Relaxed structures: Ga5AlPAs5

In Ga5AlPAs5, one As atom in 20 (site 4 of 5) was replaced by Sb or Te. All runs used one cell of 48 atoms, in which the atoms and the lattice relaxed.

Ga5AlPAs5 (started in Cm), relaxed in HSE06:
48
Lattice="-6.8676 1.996 -7.773 -8.6996 -5.9892 0.0003 -1.8323 7.9864 7.7745" pbc="T T T"
As -11.445 -1.997 -6.802
Ga -10.062 0 -6.478
As -5.949 1.996 -5.488
Ga -13.261 -1.997 -5.13
As -9.19 0 -4.194
As -9.19 3.993 -4.194
Ga -7.801 -1.997 -3.881
Ga -7.801 1.996 -3.881
P -12.358 -1.996 -2.913
P -12.358 1.997 -2.913
Al -11.063 -3.993 -2.605
Al -11.063 0 -2.604
Al -11.063 3.993 -2.604
As -6.841 -1.997 -1.629
As -6.841 1.996 -1.629
As -6.841 5.989 -1.629
Ga -5.449 0 -1.332
Ga -14.148 1.997 -1.331
Ga -5.449 3.993 -1.332
As -10.075 -3.993 -0.347
As -10.075 0 -0.347
As -10.075 3.993 -0.347
As -10.075 7.986 -0.347
Ga -8.682 -1.996 -0.004
Ga -8.682 1.997 -0.004
Ga -17.382 3.993 -0.003
Ga -8.682 5.99 -0.003
As -4.578 0 0.972
As -13.278 1.997 0.973
As -4.578 3.993 0.972
Ga -11.894 0 1.296
Ga -3.195 1.997 1.295
Ga -11.894 3.993 1.296
As -7.781 -1.996 2.286
As -7.781 1.997 2.286
As -7.781 5.99 2.286
Ga -6.394 0 2.643
Ga -6.394 3.993 2.643
Ga -6.394 7.986 2.644
As -11.022 0 3.58
As -11.022 3.993 3.58
Ga -9.634 1.997 3.893
Ga -0.934 3.993 3.893
P -5.491 3.993 4.86
P -5.491 7.986 4.86
Al -4.196 5.99 5.169
As -8.673 1.997 6.145
Ga -7.281 3.993 6.442

Sb substituting for As (site 4 of 5) in Ga5AlPAs5 (Cm), 1 in 20, relaxed in r2SCAN:
48
Lattice="-6.8749 1.9987 -7.7812 -8.7094 -5.9957 0.0011 -1.8344 7.994 7.782" pbc="T T T"
As -11.475 -2 -6.812
Ga -10.071 -0.026 -6.484
As -5.945 2 -5.525
Ga -13.281 -1.992 -5.137
As -9.197 -0.018 -4.218
As -9.219 4.016 -4.227
Ga -7.854 2.004 -4.008
Ga -7.8 -2.003 -3.882
P -12.344 -1.977 -2.93
P -12.375 2.001 -2.918
Al -11.07 -3.995 -2.605
Al -11.057 0.015 -2.615
Al -11.077 3.996 -2.61
As -6.845 -2.032 -1.628
Sb -6.853 2 -1.629
As -6.85 6.029 -1.633
Ga -5.381 -0.102 -1.32
Ga -14.164 2.014 -1.33
Ga -5.386 4.104 -1.325
As -10.085 -3.996 -0.346
As -10.116 -0.015 -0.33
As -10.118 4.015 -0.332
As -10.085 7.99 -0.345
Ga -8.692 -1.997 -0.001
Ga -8.69 5.994 0
Ga -8.792 2 0.085
As -4.56 -0.02 0.991
As -13.292 1.999 0.977
As -4.585 4.017 0.988
Ga -11.914 -0.001 1.323
Ga -3.211 2.012 1.277
Ga -11.928 4.009 1.308
As -7.788 -1.997 2.286
As -7.801 1.996 2.322
As -7.788 5.995 2.289
Ga -6.401 -0.002 2.643
Ga -6.411 3.996 2.648
Ga -6.402 7.991 2.644
As -11.016 -0.002 3.59
As -11.032 3.998 3.584
Ga -9.646 2 3.918
Ga -0.927 3.996 3.891
P -5.501 3.993 4.864
P -5.466 7.974 4.852
Al -4.18 5.979 5.168
As -8.685 1.997 6.155
Ga -7.293 3.977 6.446
Ga -10.524 1.996 7.767

Sb substituting for As (site 4 of 5) in Ga5AlPAs5 (Cm), 1 in 20, relaxed in PBEsol:
48
Lattice="-6.8651 1.9957 -7.7697 -8.6966 -5.987 0.0008 -1.8312 7.9822 7.77" pbc="T T T"
As -11.46 -1.997 -6.802
Ga -10.056 -0.027 -6.474
As -5.935 1.997 -5.515
Ga -13.261 -1.989 -5.128
As -9.183 -0.019 -4.211
As -9.206 4.011 -4.222
Ga -7.843 2.002 -4.002
Ga -7.789 -2.001 -3.875
P -12.327 -1.975 -2.928
P -12.36 1.998 -2.916
Al -11.057 -3.989 -2.602
Al -11.044 0.016 -2.612
Al -11.064 3.989 -2.607
As -6.834 -2.028 -1.625
Sb -6.841 1.997 -1.626
As -6.839 6.02 -1.631
Ga -5.37 -0.102 -1.319
Ga -14.142 2.01 -1.329
Ga -5.376 4.099 -1.325
As -10.068 -3.99 -0.346
As -10.101 -0.016 -0.33
As -10.102 4.009 -0.332
As -10.069 7.978 -0.344
Ga -8.677 -1.994 -0.002
Ga -8.676 5.985 0
Ga -8.779 1.997 0.085
As -4.553 -0.02 0.99
As -13.272 1.996 0.975
As -4.579 4.011 0.986
Ga -11.897 -0.001 1.321
Ga -3.206 2.01 1.273
Ga -11.911 4.003 1.306
As -7.776 -1.994 2.283
As -7.789 1.993 2.319
As -7.777 5.986 2.285
Ga -6.391 -0.002 2.638
Ga -6.401 3.989 2.644
Ga -6.391 7.979 2.641
As -10.999 -0.002 3.584
As -11.015 3.992 3.578
Ga -9.632 1.998 3.913
Ga -0.926 3.989 3.885
P -5.459 7.962 4.843
P -5.496 3.987 4.855
Al -4.177 5.97 5.16
As -8.671 1.993 6.146
Ga -7.281 3.971 6.435
Ga -10.507 1.993 7.755

Sb substituting for As (site 4 of 5) in Ga5AlPAs5 (Cm), 1 in 20, relaxed in HSE06:
48
Lattice="-6.8895 2.0029 -7.7991 -8.7281 -6.0093 0.0011 -1.839 8.0133 7.8011" pbc="T T T"
As -11.5 -2.004 -6.827
Ga -10.094 -0.025 -6.499
As -5.959 2.004 -5.536
Ga -13.309 -1.997 -5.147
As -9.22 -0.018 -4.226
As -9.241 4.025 -4.235
Ga -7.872 2.008 -4.014
Ga -7.819 -2.008 -3.89
P -12.367 -1.982 -2.936
P -12.398 2.006 -2.924
Al -11.094 -4.004 -2.611
Al -11.082 0.015 -2.62
Al -11.101 4.005 -2.615
As -6.859 -2.036 -1.632
Sb -6.865 2.005 -1.633
As -6.863 6.043 -1.636
Ga -5.391 -0.101 -1.324
Ga -14.193 2.018 -1.333
Ga -5.396 4.112 -1.328
As -10.108 -4.005 -0.349
As -10.138 -0.014 -0.333
As -10.14 4.024 -0.334
As -10.108 8.009 -0.347
Ga -8.71 -2.001 -0.002
Ga -8.71 6.009 0
Ga -8.809 2.005 0.083
As -4.572 -0.019 0.993
As -13.321 2.004 0.981
As -4.595 4.026 0.991
Ga -11.94 0 1.326
Ga -3.219 2.017 1.28
Ga -11.954 4.019 1.312
As -7.806 -2.001 2.293
As -7.819 2.002 2.328
As -7.807 6.009 2.296
Ga -6.415 -0.001 2.65
Ga -6.424 4.005 2.656
Ga -6.416 8.01 2.653
As -11.043 -0.001 3.6
As -11.058 4.008 3.595
Ga -9.669 2.006 3.929
Ga -0.931 4.005 3.902
P -5.51 4.003 4.876
P -5.476 7.994 4.865
Al -4.191 5.994 5.181
As -8.702 2.002 6.17
Ga -7.307 3.988 6.461
Ga -10.548 2.002 7.784

Te substituting for As (site 4 of 5) in Ga5AlPAs5 (Cm), 1 in 20, relaxed in r2SCAN:
48
Lattice="-6.879 2.0078 -7.8047 -8.7147 -6.0013 0.0068 -1.8365 7.9956 7.7974" pbc="T T T"
As -11.48 -1.996 -6.83
Ga -10.076 -0.019 -6.511
As -5.932 2.008 -5.543
Ga -13.282 -1.981 -5.151
As -9.215 -0.025 -4.224
As -9.231 4.036 -4.234
Ga -7.893 2.01 -4.107
P -12.35 -1.985 -2.94
P -12.387 2.006 -2.926
Al -11.066 -3.995 -2.604
Al -11.075 0.023 -2.62
Al -11.096 4.002 -2.623
As -6.863 -2.036 -1.638
Te -6.86 2 -1.637
As -6.87 6.039 -1.648
Ga -5.333 -0.179 -1.307
Ga -14.173 2.018 -1.332
Ga -5.341 4.183 -1.315
As -10.089 8 -0.354
As -10.083 -4.001 -0.345
As -10.12 -0.028 -0.341
As -10.126 4.032 -0.347
Ga -8.69 -2.004 0.01
Ga -8.694 6.008 0.004
Ga -8.871 2.005 0.145
As -4.566 -0.012 1.005
As -13.304 2.001 0.976
As -4.585 4.009 1
Ga -11.923 0.006 1.325
Ga -3.198 2.009 1.275
Ga -11.939 4.009 1.311
As -7.792 -2.002 2.297
As -7.795 1.999 2.332
As -7.793 6 2.291
Ga -6.401 7.992 2.645
Ga -6.408 -0.008 2.658
Ga -6.413 4.007 2.662
As -11.031 -0.003 3.597
As -11.042 4 3.589
Ga -9.659 2.001 3.927
Ga -0.928 4.005 3.893
Ga -9.641 5.988 3.899
P -5.504 3.995 4.876
P -5.466 7.987 4.856
Al -4.183 5.979 5.182
As -8.691 1.993 6.167
Ga -7.293 3.975 6.463
Ga -10.528 1.99 7.784

Te substituting for As (site 4 of 5) in Ga5AlPAs5 (Cm), 1 in 20, relaxed in PBEsol:
48
Lattice="-6.8611 2.0024 -7.7818 -8.695 -5.9942 0.0071 -1.844 8.0026 7.7926" pbc="T T T"
As -11.452 -1.997 -6.809
Ga -10.051 -0.02 -6.491
As -5.916 2.003 -5.522
Ga -13.253 -1.978 -5.133
As -9.195 -0.027 -4.206
As -9.212 4.036 -4.21
Ga -7.877 2.008 -4.089
P -12.326 -1.983 -2.929
P -12.366 2.009 -2.909
Al -11.044 -3.989 -2.595
Al -11.06 0.026 -2.608
Al -11.081 4.004 -2.606
As -6.847 -2.035 -1.63
Te -6.845 2 -1.625
As -6.859 6.04 -1.631
Ga -5.321 -0.175 -1.302
Ga -14.144 2.023 -1.318
Ga -5.334 4.182 -1.305
As -10.058 -3.994 -0.339
As -10.1 -0.025 -0.333
As -10.108 4.04 -0.334
As -10.074 8.003 -0.336
Ga -8.671 -1.996 0.013
Ga -8.681 6.013 0.017
Ga -8.854 2.011 0.15
As -4.557 -0.007 1.01
As -13.28 2.008 0.988
As -4.58 4.009 1.009
Ga -11.901 0.014 1.329
Ga -3.191 2.012 1.277
Ga -11.918 4.016 1.322
As -7.778 -1.993 2.298
As -7.783 2.006 2.338
As -7.783 6.006 2.302
Ga -6.398 0 2.657
Ga -6.407 4.013 2.666
Ga -6.395 7.996 2.653
As -11.014 0.007 3.6
As -11.026 4.008 3.596
Ga -9.647 2.01 3.928
Ga -0.933 4.009 3.89
Ga -9.63 5.996 3.905
P -5.503 4.002 4.874
P -5.465 7.993 4.858
Al -4.188 5.985 5.181
As -8.679 2.003 6.165
Ga -7.285 3.985 6.458
Ga -10.515 2.005 7.78

Te substituting for As (site 4 of 5) in Ga5AlPAs5 (Cm), 1 in 20, relaxed in HSE06:
48
Lattice="-6.9035 2.0019 -7.806 -8.7377 -5.9958 -0.0034 -1.8643 8.0348 7.8337" pbc="T T T"
As -11.516 -1.998 -6.835
Ga -10.109 -0.016 -6.513
As -5.958 2.003 -5.537
Ga -13.327 -1.977 -5.154
As -9.25 -0.022 -4.218
As -9.273 4.044 -4.217
Ga -7.925 2.016 -4.096
P -12.391 -1.976 -2.94
P -12.435 2.022 -2.918
Al -11.1 -3.987 -2.614
Al -11.12 0.036 -2.616
Al -11.147 4.022 -2.611
As -6.884 -2.031 -1.64
Te -6.888 2.01 -1.625
As -6.906 6.055 -1.626
Ga -5.347 -0.17 -1.31
Ga -14.227 2.043 -1.321
Ga -5.365 4.198 -1.301
As -10.115 -3.99 -0.351
As -10.161 -0.009 -0.337
As -10.176 4.058 -0.332
As -10.145 8.033 -0.326
Ga -8.72 -1.988 0.006
Ga -8.741 6.037 0.024
Ga -8.909 2.029 0.154
As -4.585 -0.001 1.01
As -13.36 2.029 0.993
As -4.612 4.025 1.019
Ga -11.969 0.032 1.334
Ga -3.213 2.023 1.285
Ga -11.993 4.042 1.333
As -7.822 -1.986 2.302
As -7.833 2.022 2.349
As -7.837 6.029 2.319
Ga -6.434 0.012 2.664
Ga -6.447 4.033 2.683
Ga -6.44 8.025 2.674
As -11.08 0.024 3.615
As -11.098 4.034 3.618
Ga -9.704 2.033 3.948
Ga -0.943 4.024 3.911
Ga -9.694 6.027 3.929
P -5.534 4.025 4.9
P -5.502 8.023 4.888
Al -4.216 6.012 5.21
As -8.731 2.029 6.192
Ga -7.33 4.018 6.489
Ga -10.578 2.038 7.809
